Relaxed structures: Sr3Sc2Cu2O5S2

One point defect at a time was put into Sr3Sc2Cu2O5S2: Cu vacancy; Sr vacancy (12-fold site). The perfect cell has 28 atoms. Its lattice was held, and the atoms relaxed.

Sr3Sc2Cu2O5S2 (I4/mmm), relaxed in PBEsol (VASP):
{"group": "I4/mmm", "cell": {"a": 4.051, "c": 25.618}, "sites": [["Cu", "4d", 0, 0.5, 0.25], ["O", "2a", 0, 0, 0], ["O", "8g", 0, 0.5, 0.0874], ["S", "4e", 0, 0, 0.1995], ["Sc", "4e", 0, 0, 0.0772], ["Sr", "2b", 0, 0, 0.5], ["Sr", "4e", 0, 0, 0.3543]]}

A neutral Cu vacancy in Sr3Sc2Cu2O5S2 (I4/mmm), 28-atom cell, spin-polarized, relaxed in PBEsol (VASP):
{"group": "C222", "cell": {"a": 5.729, "b": 25.618, "c": 5.729}, "sites": [["Cu", "2a", 0, 0, 0], ["Cu", "2c", 0, 0.5, 0.5], ["Cu", "2d", 0, 0, 0.5], ["O", "4g", 0, 0.1565, 0], ["O", "4g", 0, 0.3431, 0], ["O", "4h", 0, 0.1696, 0.5], ["O", "4h", 0, 0.3326, 0.5], ["O", "4k", 0.25, 0.25, 0.1985], ["S", "8l", 0.2445, 0.0486, 0.2572], ["Sc", "8l", 0.2494, 0.1732, 0.2427], ["Sr", "4k", 0.25, 0.25, 0.7441], ["Sr", "8l", 0.2487, 0.3969, 0.7467]]}

A neutral Sr vacancy (12-fold site) in Sr3Sc2Cu2O5S2 (I4/mmm), 28-atom cell, spin-polarized, relaxed in PBEsol (VASP):
27
Lattice="4.0509 4.0509 0 -4.0509 4.0509 0 -2.0254 2.0254 12.809" pbc="T T T"
O 0.101 4.217 0.015
Sr 1.793 6.08 0.015
O 0.099 7.944 0.015
Sc -0.02 4.052 1.923
Sc -0.02 8.108 1.923
O -0.061 2.029 2.394
O -2.044 4.007 2.417
O 2.008 4.102 2.418
O 0.035 6.081 2.434
Sr -2.044 6.08 3.586
Sr 2.017 6.08 3.736
S -0.014 4.055 5.243
S -0.015 8.108 5.277
Cu 0.001 2.048 6.422
Cu 1.994 4.04 6.422
Cu -2.024 4.073 6.418
Cu -0.031 6.066 6.418
S -2.039 6.081 7.597
S 2.01 6.083 7.562
Sr -0.009 8.106 9.103
Sr -0.019 4.055 9.254
O -2.087 4.055 10.446
O -4.069 6.033 10.423
O -0.017 6.128 10.422
O -1.99 8.106 10.406
Sc -2.045 6.078 10.917
Sc 2.005 6.083 10.917
